Ba2Sr3Ta4O15 (P3m1)

This crystal was derived from Ba5Ta4O15 (P-3m1) by replacing 60% of the Ba by Sr in an ordered pattern.

We optimised the atoms and lattice with plane-wave HSE06 in VASP, keeping the symmetry. For comparison we relaxed it with r2SCAN (VASP).

Computing times, on virtual CPUs of a shared AMD EPYC server
Method | k-points | One run
HSE06 (VASP) | 2×2×1 | 5.5 min on 16 CPUs
r2SCAN (VASP) | 5×5×2 | 4.6 min on 8 CPUs
mTASK (VASP) | 5×5×2 | 5.6 min on 4 CPUs
One run is the wall time to compute the 24-atom cell from scratch, at fixed geometry with those k-points, plus any analysis of its bands, orbitals and charges, which differs between methods. Semilocal runs correct the energies, forces and stresses of HSE06 (VASP) for a coarse k-mesh, and a single run's time leaves them out.

The HSE06 k-mesh is coarse, which can put its gap about 0.1 eV off.

The crystal is trigonal (P3m1). Its primitive cell in extended XYZ format, in Å:
24
Lattice="5.7139 0 0 -2.857 4.9484 0 0 0 11.6867" pbc="T T T"
O 0 4.947 0.014
O -1.427 2.475 0.014
O 1.427 2.475 0.014
O -1.428 4.123 4.53
O 4.286 0.824 7.174
O 0 1.65 4.53
O 2.857 3.299 7.174
O 1.428 4.123 4.53
O 1.428 0.824 7.174
O -1.421 4.119 9.447
O 4.276 0.83 2.262
O 0 1.658 9.447
O 2.857 3.288 2.262
O 1.421 4.119 9.447
O 1.438 0.83 2.262
Ba 0 0 0.004
Ba 2.857 1.649 5.045
Sr 0 3.299 2.59
Sr 2.857 1.649 9.064
Sr 0 3.299 6.511
Ta 0 0 3.674
Ta 0 0 8.017
Ta 0 3.299 10.466
Ta 2.857 1.649 1.212

Property | HSE06 | r2SCAN
Band gap (eV) | 4.55 | 3.52
Formation energy (eV/atom) | −3.156 | −3.342
Volume per atom (Å³) | 13.77 | 13.83
Harmonic-mean electron mass (m_e) | n/a | 0.844

In HSE06 the gap is nearly direct; the conduction edge is mainly Ta d.

The measured lattice constant a is 5.71 Å (Jawahar, 2002; on samples of about this composition whose sites are disordered), while HSE06 gives 5.714 Å for the parent's cell size. The measured lattice constant c is 11.719 Å (Jawahar, 2002; on samples of about this composition whose sites are disordered), while HSE06 gives 11.687 Å for the parent's cell size.

At 0 K, the machine-learned potential SevenNet-l3i5 finds it unstable against strain.